Relaxed structures: WMo2S5Te

Sheets with different numbers of layers were taken from layered WMo2S5Te, stacked as in the bulk. Each sheet stands free in vacuum, and its atoms and in-plane lattice relaxed.

WMo2S5Te (Cm), relaxed in rVV10:
{"group": "Cm", "cell": {"a": 13.091, "b": 3.279, "c": 10.03, "beta": 123.0}, "sites": [["Mo", "2a", 0.1713, 0.5, 0.3389], ["Mo", "2a", 0.3389, 0, 0.6651], ["S", "2a", 0.0584, 0.5, 0.8658], ["S", "2a", 0.1771, 0.5, 0.585], ["S", "2a", 0.2153, 0, 0.1972], ["S", "2a", 0.336, 0, 0.9055], ["S", "2a", 0.3919, 0.5, 0.5313], ["Te", "2a", 0.4762, 0.5, 0.2517], ["W", "2a", 0.499, 0.5, 0.9935]]}

A sheet of WMo2S5Te (Cm), 1 layer, relaxed in r2SCAN+D3(BJ):
9
Lattice="8.5086 0.0006 0 -0.6129 3.1701 0 0 0 16.5828" pbc="T T F"
S 7.311 1.413 6.539
S 4.237 2.463 6.522
S 1.817 0.351 6.635
Mo 5.462 1.056 8.053
Mo 2.468 2.121 8.125
W 7.86 3.164 8.113
S 7.237 1.399 9.625
S 4.306 2.477 9.611
Te 1.822 0.352 10.069

A sheet of WMo2S5Te (Cm), 1 layer, relaxed in rVV10:
9
Lattice="8.6185 -0.0007 0 -0.6213 3.2136 0 0 0 16.5828" pbc="T T F"
S 7.405 1.432 6.515
S 4.291 2.496 6.497
S 1.841 0.356 6.613
Mo 5.532 1.069 8.05
Mo 2.5 2.15 8.123
W 7.961 3.206 8.112
S 7.33 1.417 9.647
S 4.36 2.51 9.631
Te 1.847 0.357 10.104

A sheet of WMo2S5Te (Cm), 2 layers, relaxed in r2SCAN+D3(BJ):
18
Lattice="8.5084 0.0008 0 -0.6128 3.1698 0 0 0 23.0757" pbc="T T F"
S 7.293 1.41 6.532
S 4.232 2.462 6.518
S 1.803 0.349 6.62
Mo 5.451 1.054 8.054
Mo 2.458 2.119 8.109
W 7.844 3.16 8.101
S 7.229 1.398 9.623
S 4.29 2.474 9.611
Te 1.809 0.35 10.04
S 3.756 0.726 13.022
S 6.208 2.844 13.035
S 0.71 1.781 13.15
Mo 1.983 0.383 14.628
W 7.364 1.424 14.616
Mo 4.362 2.487 14.554
S 3.819 0.738 16.113
S 6.133 2.83 16.129
Te 0.721 1.783 16.569

A sheet of WMo2S5Te (Cm), 2 layers, relaxed in rVV10:
18
Lattice="8.6267 -0.0005 0 -0.6218 3.2162 0 0 0 23.0757" pbc="T T F"
S 7.393 1.429 6.495
S 4.29 2.498 6.48
S 1.826 0.353 6.585
Mo 5.524 1.068 8.038
Mo 2.492 2.15 8.093
W 7.95 3.205 8.087
S 7.327 1.417 9.632
S 4.349 2.509 9.618
Te 1.835 0.355 10.059
S 3.81 0.736 13.009
S 6.294 2.885 13.022
S 0.72 1.808 13.144
Mo 2.013 0.389 14.641
W 7.466 1.443 14.628
Mo 4.423 2.523 14.565
S 3.873 0.749 16.146
S 6.218 2.87 16.162
Te 0.732 1.81 16.618

A sheet of WMo2S5Te (Cm), 3 layers, relaxed in r2SCAN+D3(BJ):
27
Lattice="8.5083 0.0009 0 -0.6128 3.1695 0 0 0 29.5685" pbc="T T F"
S 7.292 1.41 6.52
S 4.23 2.462 6.505
S 1.801 0.348 6.608
Mo 5.449 1.053 8.042
Mo 2.457 2.119 8.097
W 7.842 3.16 8.089
S 7.228 1.397 9.611
S 4.288 2.473 9.599
Te 1.808 0.35 10.028
S 3.742 0.723 13.018
S 6.182 2.839 13.028
S 0.687 1.777 13.135
Mo 1.965 0.38 14.612
W 7.34 1.419 14.604
Mo 4.342 2.484 14.555
S 3.795 0.734 16.113
S 6.117 2.826 16.126
Te 0.699 1.779 16.54
S 5.716 1.105 19.54
S 2.651 2.157 19.526
S 0.219 0.042 19.654
Mo 3.871 0.748 21.059
Mo 0.879 1.814 21.132
W 6.26 2.854 21.12
S 5.641 1.091 22.633
S 2.714 2.169 22.617
Te 0.229 0.044 23.074

A sheet of WMo2S5Te (Cm), 3 layers, relaxed in rVV10:
27
Lattice="8.6298 -0.0003 0 -0.622 3.2172 0 0 0 29.5685" pbc="T T F"
S 7.398 1.43 6.48
S 4.294 2.499 6.465
S 1.829 0.354 6.57
Mo 5.529 1.069 8.022
Mo 2.496 2.151 8.076
W 7.955 3.207 8.071
S 7.332 1.418 9.616
S 4.352 2.51 9.602
Te 1.839 0.355 10.042
S 3.799 0.735 12.992
S 6.271 2.881 13.001
S 0.698 1.804 13.115
Mo 1.997 0.386 14.611
W 7.444 1.439 14.603
Mo 4.406 2.52 14.552
S 3.852 0.745 16.133
S 6.204 2.868 16.148
Te 0.712 1.806 16.573
S 5.792 1.12 19.531
S 2.685 2.188 19.519
S 0.216 0.042 19.654
Mo 3.92 0.758 21.074
Mo 0.888 1.84 21.15
W 6.342 2.895 21.137
S 5.716 1.105 22.671
S 2.749 2.2 22.655
Te 0.228 0.044 23.126
